Relaxed structures: LiInSe2

One point defect at a time was put into LiInSe2: Se-on-Li antisite; Se vacancy; In vacancy. The perfect cell has 32 atoms. Its lattice was held, and the atoms relaxed.

A neutral Se-on-Li antisite in LiInSe2 (I-42d), 32-atom cell, spin-polarized, relaxed in PBEsol (VASP):
32
Lattice="5.9499 -5.9499 0 -5.9499 -5.9499 0 0 -5.9499 -11.6814" pbc="T T T"
Li -0.019 -11.904 -11.673
In 2.965 -14.719 -11.592
In 3.058 -9.172 -11.521
Se -1.431 -7.207 -10.282
Se -1.547 -13.322 -10.235
Se 1.332 -10.441 -10.117
Se -4.587 -10.209 -10.141
In -3.089 -11.821 -8.766
Li -0.158 -8.833 -8.83
Li -0.194 -14.786 -8.678
In 2.905 -11.967 -8.692
Se 1.443 -7.529 -7.38
Se 4.386 -10.39 -7.251
Se -1.547 -10.335 -7.294
Se 1.405 -13.488 -7.232
Li 2.939 -8.872 -5.862
In -0.039 -6.038 -5.887
In -0.043 -11.871 -5.833
Li -2.997 -8.902 -5.765
Se 1.472 -10.319 -4.421
Se 4.368 -7.419 -4.355
Se 1.523 -4.566 -4.432
Se -1.61 -7.342 -4.306
In -0.159 -3.177 -3.044
In -0.052 -8.873 -2.895
Li 3.023 -5.916 -2.834
Li -3.15 -5.722 -2.783
Se -4.014 -7.966 -1.931
Se 1.464 -7.329 -1.463
Se -1.252 -10.585 -1.314
Se -1.549 -4.474 -1.341
Se -4.849 -6.057 -0.668

A neutral Se vacancy in LiInSe2 (I-42d), 32-atom cell, relaxed in PBEsol (VASP):
{"group": "C2", "cell": {"a": 11.9, "b": 11.9, "c": 13.109, "beta": 116.99}, "sites": [["In", "4c", 0.0388, 0.5618, 0.408], ["In", "4c", 0.0634, 0.3163, 0.8734], ["In", "4c", 0.0647, 0.8057, 0.8715], ["In", "4c", 0.0652, 0.0651, 0.3759], ["Li", "4c", 0.1811, 0.5694, 0.1358], ["Li", "4c", 0.1855, 0.0572, 0.1203], ["Li", "4c", 0.2002, 0.3012, 0.6304], ["Li", "4c", 0.2182, 0.8389, 0.6426], ["Se", "2a", 0, 0.4444, 0], ["Se", "2a", 0, 0.93, 0], ["Se", "2b", 0, 0.1939, 0.5], ["Se", "4c", 0.1101, 0.6753, 0.2713], ["Se", "4c", 0.1292, 0.943, 0.752], ["Se", "4c", 0.1308, 0.1877, 0.2473], ["Se", "4c", 0.1362, 0.4315, 0.7465], ["Se", "4c", 0.2455, 0.4363, 0.5051], ["Se", "4c", 0.2477, 0.1804, 0.9939]]}

A neutral In vacancy in LiInSe2 (I-42d), 32-atom cell, spin-polarized, relaxed in PBEsol (VASP):
31
Lattice="5.9499 -5.9499 0 -5.9499 -5.9499 0 0 -5.9499 -11.6814" pbc="T T T"
In -2.888 -8.831 -11.464
Se -1.3 -13.312 -10.263
Se 1.478 -10.315 -10.268
Se -4.452 -10.399 -10.155
Se -1.319 -7.265 -10.155
Li 0.207 -14.7 -8.704
In -2.85 -11.896 -8.708
In 3.027 -11.724 -8.705
Li -0.024 -8.921 -8.713
Se 4.503 -10.11 -7.405
Se 1.599 -7.537 -7.412
Se 1.729 -13.349 -7.165
Se -1.55 -10.268 -7.174
Li 0.114 -5.821 -6.505
In 0.088 -11.806 -5.917
Li 3.053 -8.821 -5.861
Se 1.608 -10.286 -4.404
Se 4.517 -7.373 -4.402
Se -0.786 -6.663 -4.236
Se 0.975 -5.034 -4.222
In 0.251 -8.71 -2.869
Li 3.093 -5.907 -2.931
Li -2.908 -5.803 -2.938
In -0.075 -2.992 -2.862
Se -1.391 -10.268 -1.586
Se -4.379 -7.387 -1.582
Se 1.713 -7.256 -1.324
Se -1.536 -4.454 -1.323
Li 0.088 -11.804 -0.101
In -2.889 -8.834 -0.002
Li 0.086 -5.86 -0.032
